SrSnS2 (Amm2)

SrSnS2 was derived from PbSnS2 (Amm2; itself made from PbS by substitution) by replacing Pb by Sr.

How was it computed?
Structure relaxed by r2SCAN+rVV10 in our DFT code. Also run on that structure: the hybrid HSE06 (VASP). Relaxed separately: rVV10 (our DFT code).

Computing times, on virtual CPUs of a shared AMD EPYC server
Method | k-points | One run
r2SCAN+rVV10 (our DFT code) | 8×9×9 | 67 s on 1 CPU
r2SCAN+rVV10 (VASP) | 8×9×9 | not given
rVV10 (our DFT code) | 8×9×9 | 40 s on 1 CPU
r2SCAN+rVV10 (VASP, second run) | 8×9×9 | not given
TASK (VASP) | 8×9×9 | not given
HSE06 (VASP) | 8×8×8 | not given
RPA@r2SCAN (VASP) | n/a | not given
One run is the wall time to compute the 4-atom cell from scratch, at fixed geometry with those k-points, plus any analysis of its bands, orbitals and charges, which differs between methods. HSE06 (VASP) takes its exact exchange from every second k-point along each axis. The RPA's time for a cell covers about twenty starts of its program, on the primitive cell and several k-meshes, which count as one run.

The formation energy's elemental references include the S8 molecule.

Where are the atoms?
data_SrSnS2
_symmetry_space_group_name_H-M 'Amm2'
_symmetry_Int_Tables_number 38
_cell_length_a 4.279
_cell_length_b 4.012
_cell_length_c 11.442
_cell_angle_alpha 90
_cell_angle_beta 90
_cell_angle_gamma 90
loop_
_atom_site_label
_atom_site_fract_x
_atom_site_fract_y
_atom_site_fract_z
S1 0.5 0 0.6236
S2 0 0 0.3482
Sn1 0 0 0.1332
Sr1 0.5 0 0.8949

What is known of its stability?
At 0 K, rVV10 finds it unstable, with imaginary vibration at the zone centre (down to 77i cm⁻¹). The RPA's numerical error is about 5 meV per atom in a crystal with a clear gap and 15 in one without, or at times three times that, so it doesn't resolve smaller differences. In RPA@r2SCAN (VASP), at the r2SCAN+rVV10 geometry, this crystal's formation energy from the elements is −1.522 eV/atom.

What does the calculation predict?
Property | Method and value
Band gap (eV) | r2SCAN+rVV10 gives 0.46, HSE06 gives 0.68, rVV10 gives 0.26
Formation energy (eV/atom) | r2SCAN+rVV10 gives −1.538, rVV10 gives −1.456
Volume per atom (Å³) | r2SCAN+rVV10 gives 24.55, rVV10 gives 25.57
Harmonic-mean electron mass (m_e) | r2SCAN+rVV10 gives 0.160
Harmonic-mean hole mass (m_e) | r2SCAN+rVV10 gives 0.24
Highest TO phonon at Γ (cm⁻¹) | rVV10 gives 274

In r2SCAN+rVV10 the gap is indirect; the valence edge is mainly S p and Sn p; the conduction edge is mainly Sn p. TASK in the program VASP disagrees on the band gap, giving 0.99 eV. The cohesive energies that follow leave out zero-point motion and spin-orbit coupling. Auxiliary-field quantum Monte Carlo (AFQMC, in our DFT code with VASP) gives a cohesive energy of 4.25 ± 0.05 eV/atom at the r2SCAN+rVV10 geometry, while PBEsol gives 4.35, r2SCAN gives 4.17, Hartree-Fock gives 2.55 and the RPA on Hartree-Fock's orbitals gives 3.90.